Relaxed structures: Na2AsPS4

A uniaxial stress strained Na2AsPS4 along [001]. Positive strain is tensile. Indices refer to the conventional cell of the ordered crystal (P1). The atoms and the rest of the lattice relaxed, so that the only stress is the imposed one.

Na2AsPS4 (P1), relaxed in optB86b-vdW (VASP):
8
Lattice="4.5358 0.0272 5.2211 6.7321 -0.0048 -0.0123 -1.9798 5.1259 -0.8636" pbc="T T T"
Na 5.208 2.554 0.82
S 6.356 0.094 1.505
S 7.313 3.999 2.328
As 8.209 0.859 2.414
Na 3.075 5.141 3.168
S 4.41 2.713 3.556
P 6.264 3.398 4.181
S 7.481 1.591 4.567

Na2AsPS4 (P1), relaxed in r2SCAN+D3(BJ) (our DFT code):
8
Lattice="4.5217 0.0224 5.2133 6.7145 -0.0031 -0.0152 -1.973 5.109 -0.8674" pbc="T T T"
Na 5.194 2.537 0.819
S 6.355 0.09 1.505
S 7.271 4.014 2.341
As 8.184 0.838 2.413
Na 3.072 5.117 3.156
S 4.399 2.695 3.552
P 6.242 3.373 4.165
S 7.467 1.603 4.518

Na2AsPS4 (P1), relaxed in LDA (CP2K):
8
Lattice="4.4577 0.002 5.1295 6.5875 -0.0372 0.0129 -1.9651 5.014 -0.8555" pbc="T T T"
Na 5.077 2.459 0.837
S 6.201 0.047 1.499
S 7.169 3.858 2.264
As 8.049 0.815 2.376
Na 2.993 5.002 3.12
S 4.299 2.627 3.513
P 6.146 3.305 4.114
S 7.331 1.508 4.516

Na2AsPS4 (P1), -1% uniaxial strain along [001], relaxed in r2SCAN (our DFT code):
8
Lattice="4.5513 0.0655 5.3063 6.7588 0.0323 -0.0159 -1.9582 5.1762 -0.8643" pbc="T T T"
Na 5.243 2.621 0.839
S 6.406 0.144 1.553
S 7.329 4.124 2.415
As 8.237 0.881 2.47
S 4.451 2.782 3.619
Na 5.076 0.061 4.109
P 6.299 3.451 4.231
S 7.529 1.684 4.57

Na2AsPS4 (P1), -1% uniaxial strain along [001], relaxed in PBEsol (our DFT code):
8
Lattice="4.5426 0.0576 5.2654 6.7134 0.0184 0.0124 -1.9589 5.0979 -0.8605" pbc="T T T"
Na 5.201 2.562 0.852
S 6.357 0.127 1.563
S 7.307 4.023 2.382
As 8.196 0.881 2.467
Na 3.09 5.144 3.231
S 4.424 2.731 3.599
P 6.274 3.411 4.213
S 7.489 1.627 4.586

Na2AsPS4 (P1), -1% uniaxial strain along [001], relaxed in optB86b-vdW (VASP):
8
Lattice="4.5032 0.0467 5.2583 6.6585 0.008 0.0092 -1.9508 5.1371 -0.863" pbc="T T T"
Na 5.144 2.583 0.862
S 6.278 0.116 1.544
As 8.143 0.87 2.44
S 7.266 4.016 2.353
S 4.362 2.746 3.602
Na 5.005 0.05 4.086
P 6.222 3.424 4.212
S 7.431 1.612 4.597

Na2AsPS4 (P1), -1% uniaxial strain along [001], relaxed in LDA (CP2K):
8
Lattice="4.4289 0.0134 5.177 6.5111 -0.0308 0.0415 -1.9414 5.0223 -0.8614" pbc="T T T"
Na 5.008 2.47 0.894
S 6.128 0.059 1.544
S 7.116 3.866 2.295
As 7.984 0.82 2.411
S 4.248 2.649 3.572
Na 4.911 0.007 4.031
P 6.101 3.325 4.155
S 7.28 1.524 4.555

Na2AsPS4 (P1), +1% uniaxial strain along [001], relaxed in r2SCAN (our DFT code):
8
Lattice="4.6218 0.0296 5.2489 6.8979 0.0067 -0.0465 -2.0153 5.1518 -0.8672" pbc="T T T"
Na 5.361 2.562 0.78
S 6.553 0.099 1.495
As 8.366 0.858 2.428
S 7.422 4.088 2.372
Na 3.158 5.149 3.161
S 4.548 2.719 3.553
P 6.388 3.402 4.181
S 7.634 1.645 4.522

Na2AsPS4 (P1), +1% uniaxial strain along [001], relaxed in PBEsol (our DFT code):
8
Lattice="4.6131 0.0212 5.2095 6.8515 -0.0085 -0.0165 -2.0167 5.0719 -0.8638" pbc="T T T"
Na 5.318 2.498 0.794
S 6.502 0.079 1.508
S 7.399 3.987 2.342
As 8.323 0.857 2.426
Na 3.13 5.052 3.148
S 4.522 2.667 3.536
P 6.362 3.362 4.166
S 7.593 1.587 4.541

Na2AsPS4 (P1), +1% uniaxial strain along [001], relaxed in optB86b-vdW (VASP):
8
Lattice="4.566 0.0109 5.1903 6.7955 -0.0164 -0.0289 -2.0047 5.1154 -0.8635" pbc="T T T"
Na 5.264 2.529 0.787
S 6.423 0.075 1.474
S 7.355 3.983 2.307
As 8.267 0.849 2.392
Na 3.094 5.101 3.124
S 4.453 2.684 3.52
P 6.302 3.376 4.155
S 7.526 1.572 4.543

Na2AsPS4 (P1), +1% uniaxial strain along [001], relaxed in LDA (CP2K):
8
Lattice="4.4866 -0.0193 5.1033 6.6451 -0.0557 0.0001 -1.9937 5.0028 -0.8573" pbc="T T T"
Na 5.126 2.432 0.815
S 6.265 0.026 1.468
S 7.199 3.836 2.246
As 8.102 0.803 2.359
Na 3.007 4.937 3.071
S 4.336 2.584 3.486
P 6.176 3.276 4.095
S 7.371 1.485 4.498

Na2AsPS4 (P1), +2% uniaxial strain along [001], relaxed in r2SCAN (our DFT code):
8
Lattice="4.6541 0.0159 5.2198 6.964 -0.0009 -0.0622 -2.0382 5.1407 -0.8685" pbc="T T T"
Na 5.418 2.54 0.75
S 6.622 0.084 1.465
As 8.428 0.851 2.406
S 7.469 4.075 2.351
Na 3.18 5.112 3.117
S 4.596 2.694 3.52
P 6.431 3.384 4.156
S 7.685 1.63 4.499

Na2AsPS4 (P1), +2% uniaxial strain along [001], relaxed in PBEsol (our DFT code):
8
Lattice="4.6441 0.0058 5.1771 6.9171 -0.0165 -0.0332 -2.0396 5.0612 -0.8659" pbc="T T T"
Na 5.377 2.474 0.76
S 6.571 0.062 1.474
S 7.445 3.974 2.319
As 8.383 0.849 2.403
Na 3.15 5.014 3.098
S 4.569 2.642 3.498
P 6.404 3.342 4.139
S 7.641 1.571 4.515

Na2AsPS4 (P1), +2% uniaxial strain along [001], relaxed in optB86b-vdW (VASP):
8
Lattice="4.599 -0.0088 5.1634 6.8607 -0.033 -0.0429 -2.0341 5.1024 -0.8655" pbc="T T T"
Na 5.315 2.493 0.759
S 6.493 0.049 1.447
S 7.397 3.962 2.287
As 8.328 0.834 2.374
Na 3.11 5.053 3.084
S 4.498 2.65 3.489
P 6.343 3.348 4.131
S 7.574 1.548 4.521

Na2AsPS4 (P1), +2% uniaxial strain along [001], relaxed in r2SCAN+D3(BJ) (our DFT code):
8
Lattice="4.5865 -0.0143 5.153 6.8465 -0.0307 -0.0468 -2.0278 5.0852 -0.8698" pbc="T T T"
Na 5.305 2.476 0.756
S 6.497 0.045 1.445
S 7.358 3.977 2.298
As 8.306 0.814 2.371
Na 3.107 5.026 3.066
S 4.49 2.631 3.483
P 6.323 3.322 4.113
S 7.563 1.561 4.471

Na2AsPS4 (P1), +2% uniaxial strain along [001], relaxed in LDA (CP2K):
8
Lattice="4.5269 -0.0385 5.0914 6.7088 -0.0721 -0.0027 -2.0236 4.986 -0.8637" pbc="T T T"
Na 5.166 2.374 0.79
S 6.338 -0.008 1.464
S 7.249 3.812 2.236
As 8.167 0.785 2.354
Na 3.026 4.902 3.057
S 4.388 2.557 3.467
P 6.225 3.252 4.082
S 7.423 1.461 4.489

Na2AsPS4 (P1), +2% uniaxial strain along [001], other dimensions held, relaxed in r2SCAN (our DFT code):
8
Lattice="4.6792 0.0488 5.2755 6.9662 0.0179 -0.0318 -2.0291 5.1632 -0.8631" pbc="T T T"
Na 5.423 2.578 0.797
S 6.634 0.115 1.521
S 7.495 4.128 2.409
As 8.446 0.879 2.455
Na 3.205 5.172 3.188
S 4.622 2.742 3.582
P 6.461 3.428 4.213
S 7.717 1.676 4.548

Na2AsPS4 (P1), +2% uniaxial strain along [001], other dimensions held, relaxed in PBEsol (our DFT code):
8
Lattice="4.6708 0.0376 5.2396 6.9193 0.0025 -0.001 -2.0304 5.084 -0.863" pbc="T T T"
Na 5.379 2.512 0.812
S 6.585 0.093 1.536
S 7.471 4.026 2.38
As 8.404 0.875 2.455
Na 3.177 5.073 3.175
S 4.595 2.689 3.566
P 6.433 3.386 4.199
S 7.676 1.619 4.566

Na2AsPS4 (P1), +2% uniaxial strain along [001], other dimensions held, relaxed in optB86b-vdW (VASP):
8
Lattice="4.6259 0.0274 5.2242 6.8628 -0.0052 -0.01 -2.0187 5.1258 -0.8641" pbc="T T T"
Na 5.322 2.54 0.808
S 6.506 0.089 1.506
S 7.43 4.021 2.348
As 8.349 0.868 2.426
Na 3.14 5.12 3.154
S 4.528 2.706 3.555
P 6.377 3.401 4.192
S 7.611 1.603 4.574

Na2AsPS4 (P1), +2% uniaxial strain along [001], other dimensions held, relaxed in LDA (CP2K):
8
Lattice="4.5452 0.0066 5.1364 6.7108 -0.0344 0.0189 -1.9993 5.0135 -0.8551" pbc="T T T"
Na 5.183 2.455 0.831
S 6.35 0.055 1.5
S 7.279 3.885 2.293
As 8.185 0.834 2.396
Na 3.063 4.973 3.101
S 4.412 2.618 3.518
P 6.251 3.311 4.134
S 7.455 1.525 4.532
